La6CoHg22 (Fm-3m)

The starting structure is that of Mg22La6Al (Fm-3m), with Al replaced by Co, and Mg replaced by Hg.

Method
VASP relaxed the atoms and the lattice in PBE, with PBE PAW potentials (Co, La, Hg), a 520 eV cutoff, Gaussian smearing of 0.1 eV and 3×3×3 k-points along the computed cell's own vectors. The spins are collinear and spin–orbit coupling is left out, so no moment has an orbital part. An atom's moment is the part within a sphere round it, so the atoms' moments needn't add up to the cell's. In a test, such moments on V to Ni lay typically 0.2 to 0.4 μB from measured ordered moments.

Computing times, on virtual CPUs of a shared server
Method | k-points | Work | Runs | Total CPU time
PBE (VASP) | 3×3×3 | 1 cell of 29 atoms, relaxed | 2 | 3.1 h
A total includes any relaxation, mostly from another method's geometry, and further runs for band edges, spin states, other properties or references, whose cells and meshes can differ.

A machine-learned potential finds that the relaxed structure, once disturbed, distorts and gains about 6 meV per atom or more. The PBE formation energy is against the pure elements, each relaxed by the same method, and has no fitted corrections. In a test on known compounds, such values lay typically 0.05 eV per atom from measured enthalpies, and over 0.18 in one case of ten. It doesn't show whether the crystal is stable against other compounds.

Structure
The crystal is cubic, Fm-3m (No. 225), with a = 14.623 Å. These and the sites are of the conventional cell, and the computed one has 29 atoms.

Element | Site | Position | Spin moment in PBE (μB)
Co | 4b | 0, 0, 1/2 | 1.68
La | 24e | 0, 0, 0.2372 | −0.02
Hg | 32f | 0.1170, 0.1170, 0.3830 | 0.00
Hg | 32f | 0.1449, 0.1449, 0.1449 | −0.01
Hg | 24d | 0, 1/4, 1/4 | 0.00

Results
Net spin moment of the 29-atom cell: PBE gives 1.06 μB
Formation energy: PBE gives −0.254 eV/atom
Volume: PBE gives 26.95 Å³ per atom

In PBE the state given has parallel spins, and no gap or one of under 0.1 eV. Its spins started with sizes of 2.5 μB on Co. The crystal was relaxed from a start with parallel spins. No other order was tried, so the true one is left open. The relaxation kept the symmetry of the atoms and their starting spins. Any distortions of under 0.02 Å were then averaged out.